Computed properties of Mg8S6SeTe (Cm)

This crystal was derived from Zn8S6SeTe (Cm; itself made from ZnS by substitution) by replacing Zn by Mg.

VASP relaxed the cell in PBEsol, with PBE PAW potentials (Mg, S, Se, Te), a 450 eV cutoff, Gaussian smearing of 0.02 eV. That geometry also served for the hybrid PBE0@PBE (GPAW).

Computing times, on virtual CPUs of a shared server
Method | k-points | One run
PBEsol (VASP) | 7×4×7 | not given
SCAN (GPAW) | 7×4×7 | 89 min on 8 CPUs
PBE0@PBE (GPAW) | 4×3×4 | 50 min on 8 CPUs
One run is the wall time to compute the 16-atom cell from scratch, at fixed geometry with those k-points, plus any analysis of its bands, orbitals and charges, which differs between methods.

Spin-orbit coupling is left out of the properties listed below, though the crystal holds Te. The formation energy's elemental references include the S8 molecule.

data_Mg8S6SeTe
_symmetry_space_group_name_H-M 'Cm'
_symmetry_Int_Tables_number 8
_cell_length_a 27.504
_cell_length_b 4.1
_cell_length_c 7.082
_cell_angle_alpha 90
_cell_angle_beta 104.88
_cell_angle_gamma 90
loop_
_atom_site_label
_atom_site_fract_x
_atom_site_fract_y
_atom_site_fract_z
S1 0.0325 0 0.3701
S2 0.6568 0 0.6524
S3 0.9001 0 0.9065
S4 0.2779 0 0.9415
S5 0.1594 0 0.1637
S6 0.4061 0 0.3952
Mg1 0.1261 0 0.4587
Mg2 0.8808 0 0.5441
Mg3 0.7495 0 0.7519
Mg4 0.9916 0 0.0245
Mg5 0.6342 0 0.9689
Mg6 0.3701 0 0.0364
Mg7 0.2511 0 0.2449
Mg8 0.4985 0 0.4736
Se1 0.7843 0 0.4496
Te1 0.5311 0 0.8681

Property | PBEsol | PBE0@PBE
Band gap (eV) | 1.76 | 3.39
Formation energy (eV/atom) | −1.293 | n/a
Volume per atom (Å³) | 24.12 | n/a

In PBEsol the gap is direct; the valence edge is mainly Te p; the conduction edge is mainly S s and Mg s. Local-orbital PBE in the program CP2K has no result, as it failed a test of convergence.

At 0 K, the machine-learned potential SevenNet-l3i5+D3(BJ) finds no imaginary vibration in a supercell of 32 atoms.